Computed properties of LiAg7O4 (R-3m)

This crystal was modelled from Cu2O (Pn-3m) by replacing 87.5% of the Cu by Ag in an ordered pattern, then replacing Cu by Li.

Method
r2SCAN: meta-GGA DFT (VASP), gave the structure
mBJ: DFT with a model potential (VASP), at the r2SCAN geometry
PBEsol: plane-wave DFT (VASP), relaxed for itself
MACE-MPA-0: machine-learned potential, relaxed for itself

Computing times, on virtual CPUs of a shared server
Method | k-points | One run
r2SCAN (VASP) | 4×4×4 | 6.2 min on 2 CPUs
PBEsol (VASP) | 4×4×4 | 2.4 min on 1 CPU
mBJ (VASP) | 4×4×4 | 28 min on 1 CPU
MACE-MPA-0 | n/a | under 1 s on 1 CPU
One run is the wall time to compute the 12-atom cell from scratch, at fixed geometry with those k-points, plus any analysis of its bands, orbitals and charges, which differs between methods.

Properties
Band gap (eV): r2SCAN gives 0.67, mBJ gives 0.89, PBEsol gives 0.48
Formation energy (eV/atom): r2SCAN gives −0.390, PBEsol gives −0.293, MACE-MPA-0 gives −0.378
Volume per atom (Å³): r2SCAN gives 17.12, PBEsol gives 16.64, MACE-MPA-0 gives 18.03
Bulk modulus (GPa): MACE-MPA-0 gives 59
Harmonic-mean electron mass (m_e): r2SCAN gives 1.076, mBJ gives 0.832, PBEsol gives 1.564
Harmonic-mean hole mass (m_e): r2SCAN gives 0.54, mBJ gives 0.73, PBEsol gives 0.44

In r2SCAN the gap is direct; the valence edge is mainly Ag d and O p.

Stability
At 0 K, MACE-MPA-0 finds no imaginary vibration at the zone centre.

Structure
data_LiAg7O4
_symmetry_space_group_name_H-M 'R-3m'
_symmetry_Int_Tables_number 166
_cell_length_a 6.768
_cell_length_b 6.768
_cell_length_c 15.537
_cell_angle_alpha 90
_cell_angle_beta 90
_cell_angle_gamma 120
loop_
_atom_site_label
_atom_site_fract_x
_atom_site_fract_y
_atom_site_fract_z
O1 0 0 0.3684
O2 0 0 0.1168
Ag1 0 0.5 0
Ag2 0 0.5 0.5
Ag3 0 0 0.5
Li1 0 0 0